Relaxed structures: SnO2

Biaxial strain was applied to SnO2 in the (10-10) plane. Positive strain is tensile. The atoms and the rest of the lattice relaxed, so that the only stress is the imposed one.

SnO2 (P3121), -0.5% biaxial strain in the (10-10) plane, relaxed in PBE:
{"group": "C2", "cell": {"a": 9.543, "b": 5.453, "c": 6.352, "beta": 90.14}, "sites": [["O", "4c", 0.0373, 0.6467, 0.7501], ["O", "4c", 0.158, 0.2303, 0.083], ["O", "4c", 0.1969, 0.1239, 0.5851], ["Sn", "2a", 0, 0.4413, 0], ["Sn", "4c", 0.221, 0.7785, 0.6675]]}

SnO2 (P3121), +0.5% biaxial strain in the (10-10) plane, relaxed in PBE:
{"group": "C2", "cell": {"a": 9.447, "b": 5.507, "c": 6.416, "beta": 90.11}, "sites": [["O", "4c", 0.0373, 0.355, 0.2499], ["O", "4c", 0.1588, 0.7643, 0.9161], ["O", "4c", 0.1948, 0.8814, 0.4184], ["Sn", "2a", 0, 0.555, 0], ["Sn", "4c", 0.2221, 0.2218, 0.3341]]}

SnO2 (P3121), +1% biaxial strain in the (10-10) plane, relaxed in PBE:
{"group": "C2", "cell": {"a": 9.396, "b": 5.535, "c": 6.448, "beta": 90.14}, "sites": [["O", "4c", 0.037, 0.3558, 0.25], ["O", "4c", 0.1595, 0.7614, 0.916], ["O", "4c", 0.1936, 0.8843, 0.4207], ["Sn", "2a", 0, 0.5529, 0], ["Sn", "4c", 0.2225, 0.2221, 0.335]]}

SnO2 (P3121), +1% biaxial strain in the (10-10) plane, other dimensions held, relaxed in PBE:
{"group": "C2", "cell": {"a": 9.492, "b": 5.535, "c": 6.448, "beta": 90.0}, "sites": [["O", "4c", 0.0393, 0.6454, 0.7514], ["O", "4c", 0.1577, 0.2391, 0.0851], ["O", "4c", 0.1959, 0.1149, 0.5798], ["Sn", "2a", 0, 0.4477, 0], ["Sn", "4c", 0.2231, 0.7768, 0.6658]]}
